Co2CrFe3O8 (R-3m)

Co2CrFe3O8 was derived from CoFe2O4 (Fd-3m) by replacing 25% of the Fe by Cr in an ordered pattern.

How was it computed?
We optimised the atoms and lattice with plane-wave PBE in VASP, keeping the symmetry. For comparison we relaxed it with the machine-learned potential SevenNet-0.

Computing times, on virtual CPUs of a shared server
Method | k-points | One run
PBE (VASP) | 7×7×7 | 2.3 min on 16 CPUs
SevenNet-0 | n/a | under 1 s on 1 CPU
One run is the wall time to compute the 14-atom cell from scratch, at fixed geometry with those k-points, plus any analysis of its bands, orbitals and charges, which differs between methods.

PBE often misses the gap of magnetic compounds like this one. Bulk Co2CrFe3O8 was computed with parallel spins. At its relaxed geometry under PBE, the lower of two antiparallel starts ends about 20 meV per magnetic atom lower, so the moment, gap and stability given are not the ground state's.

What does the calculation predict?
Property | Method and value
Formation energy (eV/atom) | PBE gives −1.235
Spin moment per atom (μB) | PBE gives 0.86
Volume per atom (Å³) | PBE gives 9.83, SevenNet-0 gives 11.12
Bulk modulus (GPa) | SevenNet-0 gives 125

It has no band gap in PBE, and the states at the Fermi level are mainly Fe d. The force field rigid-ion Morse disagrees on the bulk modulus, giving 179 GPa. Local-orbital PBE in the program CP2K has no result, as it didn't converge within the allowed steps.

What has been measured?
The measured lattice constant a is 8.3626 Å (Kadam et al., 2023; one of 2 reports; on samples of about this composition whose sites are disordered), while PBE gives 8.198 Å for the parent's cell size. The measured saturation moment per atom is 0.416 μB at 5 K (Gingasu et al., 2015; on samples of about this composition whose sites are disordered; it includes the orbital moment), while PBE gives 0.86 μB.

What is known of its stability?
At 0 K, SevenNet-0 finds no imaginary vibration at the zone centre.

Where are the atoms?
data_Co2CrFe3O8
_symmetry_space_group_name_H-M 'R-3m'
_symmetry_Int_Tables_number 166
_cell_length_a 5.752
_cell_length_b 5.752
_cell_length_c 14.415
_cell_angle_alpha 90
_cell_angle_beta 90
_cell_angle_gamma 120
loop_
_atom_site_label
_atom_site_fract_x
_atom_site_fract_y
_atom_site_fract_z
O1 0 0 0.2614
O2 0.1806 0.3613 0.0782
Cr1 0 0 0.5
Fe1 0 0.5 0
Co1 0 0 0.1268